Relaxed structures: La4Ir3Cu

One point defect at a time was put into La4Ir3Cu: Ir vacancy (site 1 of 3); Ir vacancy (site 2 of 3); Ir vacancy (site 3 of 3). The perfect cell has 32 atoms. Its lattice was held, and the atoms relaxed.

A neutral Ir vacancy (site 1 of 3) in La4Ir3Cu (Pmm2), 32-atom cell, relaxed in r2SCAN:
{"group": "Fmm2", "cell": {"a": 8.711, "b": 16.115, "c": 22.09}, "sites": [["Cu", "16e", 0.2464, 0.1244, 0.9654], ["Ir", "4a", 0, 0, 0.1331], ["Ir", "8b", 0.25, 0.25, 0.2288], ["Ir", "8c", 0, 0.1213, 0.3958], ["Ir", "8c", 0, 0.1262, 0.8942], ["Ir", "8c", 0, 0.2427, 0.6318], ["Ir", "8d", 0.2472, 0, 0.2263], ["La", "4a", 0, 0, 0.001], ["La", "4a", 0, 0, 0.4906], ["La", "8b", 0.25, 0.25, 0.359], ["La", "8c", 0, 0.1245, 0.7498], ["La", "8c", 0, 0.1248, 0.2526], ["La", "8c", 0, 0.2461, 0.4983], ["La", "8d", 0.2415, 0, 0.8578], ["La", "16e", 0.2374, 0.1299, 0.1185]]}

A neutral Ir vacancy (site 1 of 3) in La4Ir3Cu (Pmm2), 32-atom cell, relaxed in PBEsol:
{"group": "Fmm2", "cell": {"a": 8.655, "b": 15.895, "c": 21.648}, "sites": [["Cu", "16e", 0.2475, 0.1243, 0.0336], ["Ir", "4a", 0, 0, 0.8664], ["Ir", "8b", 0.25, 0.25, 0.2724], ["Ir", "8c", 0, 0.1214, 0.605], ["Ir", "8c", 0, 0.1263, 0.1063], ["Ir", "8c", 0, 0.2436, 0.3671], ["Ir", "8d", 0.2487, 0, 0.7746], ["La", "4a", 0, 0, 0.508], ["La", "4a", 0, 0, 0.9994], ["La", "8b", 0.25, 0.25, 0.1409], ["La", "8c", 0, 0.1243, 0.2495], ["La", "8c", 0, 0.1249, 0.7476], ["La", "8c", 0, 0.2474, 0.5016], ["La", "8d", 0.2429, 0, 0.1419], ["La", "16e", 0.2397, 0.1289, 0.8822]]}

A neutral Ir vacancy (site 2 of 3) in La4Ir3Cu (Pmm2), 32-atom cell, relaxed in r2SCAN:
{"group": "Fmm2", "cell": {"a": 8.711, "b": 16.115, "c": 22.09}, "sites": [["Cu", "8c", 0, 0.1228, 0.2168], ["Cu", "8c", 0, 0.1247, 0.7142], ["Ir", "4a", 0, 0, 0.4762], ["Ir", "8b", 0.25, 0.25, 0.3808], ["Ir", "8c", 0, 0.2435, 0.9781], ["Ir", "8d", 0.2476, 0, 0.3836], ["Ir", "16e", 0.2491, 0.1227, 0.1444], ["La", "4a", 0, 0, 0.1138], ["La", "4a", 0, 0, 0.6081], ["La", "8b", 0.25, 0.25, 0.25], ["La", "8c", 0, 0.1224, 0.8672], ["La", "8c", 0, 0.1269, 0.3649], ["La", "8c", 0, 0.246, 0.1109], ["La", "8d", 0.2485, 0, 0.7506], ["La", "16e", 0.2382, 0.1296, 0.4989]]}

A neutral Ir vacancy (site 2 of 3) in La4Ir3Cu (Pmm2), 32-atom cell, relaxed in PBEsol:
{"group": "Fmm2", "cell": {"a": 8.655, "b": 15.895, "c": 21.648}, "sites": [["Cu", "8c", 0, 0.1228, 0.2828], ["Cu", "8c", 0, 0.1246, 0.7844], ["Ir", "4a", 0, 0, 0.0243], ["Ir", "8b", 0.25, 0.25, 0.1181], ["Ir", "8c", 0, 0.2441, 0.5229], ["Ir", "8d", 0.2489, 0, 0.1154], ["Ir", "16e", 0.2489, 0.1228, 0.3565], ["La", "4a", 0, 0, 0.3871], ["La", "4a", 0, 0, 0.8915], ["La", "8b", 0.25, 0.25, 0.2503], ["La", "8c", 0, 0.1224, 0.6334], ["La", "8c", 0, 0.1267, 0.1353], ["La", "8c", 0, 0.2472, 0.3892], ["La", "8d", 0.2485, 0, 0.7496], ["La", "16e", 0.2397, 0.1289, 0.0005]]}

A neutral Ir vacancy (site 3 of 3) in La4Ir3Cu (Pmm2), 32-atom cell, relaxed in r2SCAN:
{"group": "Fmm2", "cell": {"a": 8.711, "b": 16.115, "c": 22.09}, "sites": [["Cu", "8b", 0.25, 0.25, 0.0913], ["Cu", "8d", 0.2449, 0, 0.5908], ["Ir", "4a", 0, 0, 0.5222], ["Ir", "8c", 0, 0.1229, 0.7565], ["Ir", "8c", 0, 0.1262, 0.2562], ["Ir", "8c", 0, 0.2431, 0.0199], ["Ir", "16e", 0.2471, 0.1243, 0.3535], ["La", "4a", 0, 0, 0.3753], ["La", "4a", 0, 0, 0.8671], ["La", "8b", 0.25, 0.25, 0.2422], ["La", "8c", 0, 0.1247, 0.1261], ["La", "8c", 0, 0.1275, 0.6264], ["La", "8c", 0, 0.246, 0.8742], ["La", "8d", 0.2444, 0, 0.2401], ["La", "16e", 0.2399, 0.1287, 0.4839]]}

A neutral Ir vacancy (site 3 of 3) in La4Ir3Cu (Pmm2), 32-atom cell, relaxed in PBEsol:
{"group": "Fmm2", "cell": {"a": 8.655, "b": 15.895, "c": 21.648}, "sites": [["Cu", "8b", 0.25, 0.25, 0.4079], ["Cu", "8d", 0.2477, 0, 0.4085], ["Ir", "4a", 0, 0, 0.4793], ["Ir", "8c", 0, 0.1228, 0.2423], ["Ir", "8c", 0, 0.1261, 0.7429], ["Ir", "8c", 0, 0.244, 0.9808], ["Ir", "16e", 0.2476, 0.1243, 0.6475], ["La", "4a", 0, 0, 0.1318], ["La", "4a", 0, 0, 0.6242], ["La", "8b", 0.25, 0.25, 0.2585], ["La", "8c", 0, 0.1252, 0.8741], ["La", "8c", 0, 0.1267, 0.3741], ["La", "8c", 0, 0.2468, 0.1254], ["La", "8d", 0.2446, 0, 0.7604], ["La", "16e", 0.2409, 0.1283, 0.5158]]}
